Computed properties of NiCuAg5Zn (Pmmm)

This crystal was built from NiCu6Zn (P4/mmm) by replacing 83.3% of the Cu by Ag in an ordered pattern.

How was it computed?
We optimised the atoms and lattice with plane-wave r2SCAN in VASP, keeping the symmetry. For comparison we relaxed it with PBEsol (VASP) and the machine-learned potential MACE-MPA-0.

Computing times, on virtual CPUs of a shared Intel Xeon server
Method | k-points | One run
r2SCAN (VASP) | 7×7×10 | not given
r2SCAN (GPAW) | 7×7×10 | 6.6 min on 8 CPUs
PBEsol (VASP) | 7×7×10 | not given
mBEEF (VASP) | 7×7×10 | not given
MACE-MPA-0 | n/a | under 1 s on 1 CPU
PBEsol+DMFT (w2dynamics) | 10×6×6 | not given
One run is the wall time to compute the 8-atom cell from scratch, at fixed geometry with those k-points, plus any analysis of its bands, orbitals and charges, which differs between methods. DMFT's k-points and times are for primitive cells, which can have fewer atoms, and one run covers its bands and all the iterations of its loop.

The properties listed below are for a state with no moment on Ni. The density of states is a broadened average over interpolated bands, and can be 20% or more from the value at the Fermi level itself.

What does the calculation predict?
Property | r2SCAN | PBEsol | MACE-MPA-0
Formation energy (eV/atom) | 0.112 | 0.078 | 0.097
Volume per atom (Å³) | 15.27 | 14.83 | 15.93
Bulk modulus (GPa) | n/a | n/a | 94
Density of states within 0.4 eV of E_F (states/eV per atom) | 0.37 | 0.39 | n/a

It has no band gap in r2SCAN. Dynamical mean-field theory (PBEsol+DMFT in w2dynamics; U = 8.5 eV and J = 0.93 eV on Ni d) describes the paramagnet at 600 K. Such results depend on U and J. The paramagnet is a Fermi liquid. It has a mass enhancement of 1.8 and no large unscreened d moment.

What is known of its stability?
At 0 K, MACE-MPA-0 finds no imaginary vibration in a supercell of 64 atoms. In r2SCAN it is unstable against its elements.

Where are the atoms?
The crystal is orthorhombic (Pmmm). Its primitive cell in fractional coordinates:
a, b, c = 5.651, 5.68, 3.806 Å; α, β, γ = 90°, 90°, 90°
Ni 0 0 0
Ag 0 0.5 0
Ag 0.2532 0.241 0.5
Ag 0.7468 0.759 0.5
Ag 0.7468 0.241 0.5
Ag 0.2532 0.759 0.5
Cu 0.5 0 0
Zn 0.5 0.5 0